Hexagonal CuAl6Si2 from first principles

This crystal was derived from IrAl6Si2 (P-62m) by replacing Ir by Cu.

Our DFT code relaxed the cell in r2SCAN, with our DFT code's soft PAW datasets, plane waves to 500 eV, Gaussian smearing of 0.1 eV. A copy was also relaxed with PBEsol (our DFT code).

Computing times, on virtual CPUs of a shared AMD EPYC server
Method | k-points | One run
r2SCAN (our DFT code) | 6×6×9 | 27 s on 1 CPU
PBEsol (our DFT code) | 6×6×9 | 20 s on 1 CPU
rSCAN (GPAW) | 6×6×9 | not given
MS-B86bl (VASP) | 6×6×9 | not given
HSE06 (our DFT code) | 6×6×9 | 47 s on 4 CPUs
HISS (our DFT code) | 6×6×9 | 46 s on 4 CPUs
One run is the wall time to compute the 9-atom cell from scratch, at fixed geometry with those k-points, plus any analysis of its bands, orbitals and charges, which differs between methods.

The resistivity is only the part that phonons cause in a perfect, ordered crystal, by the Boltzmann equation with harmonic phonons and no thermal expansion. In tests, half of 74 compounds measured 1.1 to 2 times r2SCAN's value, or 1.2 to 2.1 times PBEsol's, in part from their defects. A quarter measured more, carbides often several times as much, and a few about a third less than was computed. The mean over directions is the inverse of the mean conductivity, and is near a polycrystal's value.

Property | Method and value
Formation energy (eV/atom) | r2SCAN gives 0.048, PBEsol gives −0.019
Volume per atom (Å³) | r2SCAN gives 15.52, PBEsol gives 15.56
Resistivity from phonons at 300 K (mean over directions), in μΩ cm | PBEsol gives 11.5
Bulk modulus (GPa) | PBEsol gives 95

It has no band gap in r2SCAN. It has none in HSE06 or HISS either.

At 0 K, r2SCAN finds an imaginary vibration in a supercell of 144 atoms, which may only come from too few k-points, though PBEsol finds no imaginary vibration in a supercell of 144 atoms. In r2SCAN it is unstable against its elements.

data_CuAl6Si2
_symmetry_space_group_name_H-M 'P-62m'
_symmetry_Int_Tables_number 189
_cell_length_a 6.572
_cell_length_b 6.572
_cell_length_c 3.734
_cell_angle_alpha 90
_cell_angle_beta 90
_cell_angle_gamma 120
loop_
_atom_site_label
_atom_site_fract_x
_atom_site_fract_y
_atom_site_fract_z
Al1 0 0.3909 0
Al2 0 0.751 0.5
Si1 0.3333 0.6667 0.5
Cu1 0 0 0